Computed properties of CoPt8 (I4/mmm)

The starting structure is a calculated one from the Open Quantum Materials Database.

The geometry is from PBEsol (420 eV cutoff) under symmetry constraints. Single-point runs followed with the hybrid HSE06. Values from the machine-learned potential MACE-MPA-0 follow a separate relaxation.

Computing times, on virtual CPUs of a shared AMD EPYC server
Method | k-points | One run
PBEsol | 8×8×8 | 85 s on 1 CPU
r2SCAN | 8×8×8 | 94 s on 1 CPU
HSE06 | 8×8×8 | 93 s on 16 CPUs
MACE-MPA-0 | n/a | under 1 s on 1 CPU
PBEsol+DMFT (w2dynamics) | 10×10×10 | not given
One run is the wall time to compute the 9-atom cell from scratch, at fixed geometry with those k-points, plus any analysis of its bands, orbitals and charges, which differs between methods. DMFT's k-points and times are for primitive cells, which can have fewer atoms, and one run covers its bands and all the iterations of its loop.

HSE06 tends to make a metal's bands too wide and its moments too large, so a GGA is often nearer to measurement. The density of states is a broadened average over interpolated bands, and can be 20% or more from the value at the Fermi level itself. Bulk CoPt8 was computed with parallel spins. At its relaxed geometry under PBEsol, the lower of two antiparallel starts ends within 15 meV per magnetic atom, so the true order is left open.

The crystal is tetragonal (I4/mmm). Its primitive cell in POSCAR format:
CoPt8
1.0
-4.1232 4.1232 1.9362
4.1232 -4.1232 1.9362
4.1232 4.1232 -1.9362
Co Pt
1 8
Direct
0 0 0
0.3375 0.3375 0.675
0.6625 0.6625 0.325
0.3375 0.6625 0
0.6625 0.3375 0
0 0.3289 0.3289
0 0.6711 0.6711
0.3289 0 0.3289
0.6711 0 0.6711

At 0 K, PBEsol finds no imaginary vibration at the zone centre.

Property | PBEsol | HSE06 | MACE-MPA-0
Formation energy (eV/atom) | −0.032 | n/a | −0.037
Spin moment per atom (μB) | 0.44 | 0.54 | n/a
Volume per atom (Å³) | 14.63 | n/a | 15.25
Bulk modulus (GPa) | 279 | n/a | 255
Density of states at E_F (states/eV per atom) | 1.37 | 0.60 | n/a
Shear modulus (GPa) | 94 | n/a | 71

It has no band gap in PBEsol, and the states at the Fermi level are mainly Pt d and Co d. It has none in HSE06 either. Dynamical mean-field theory (PBEsol+DMFT in w2dynamics; U = 7.3 eV and J = 0.88 eV on Co d) describes the paramagnet at 600 K. Such results depend on U and J. The paramagnet is a bad metal, in which d electrons of Co scatter too strongly to form quasiparticles, so it has no mass enhancement. It has unscreened d moments of up to 1.8 μB.

A sample of this composition has been made, with a cell that fits Fm-3m (Zakharov et al., 2023).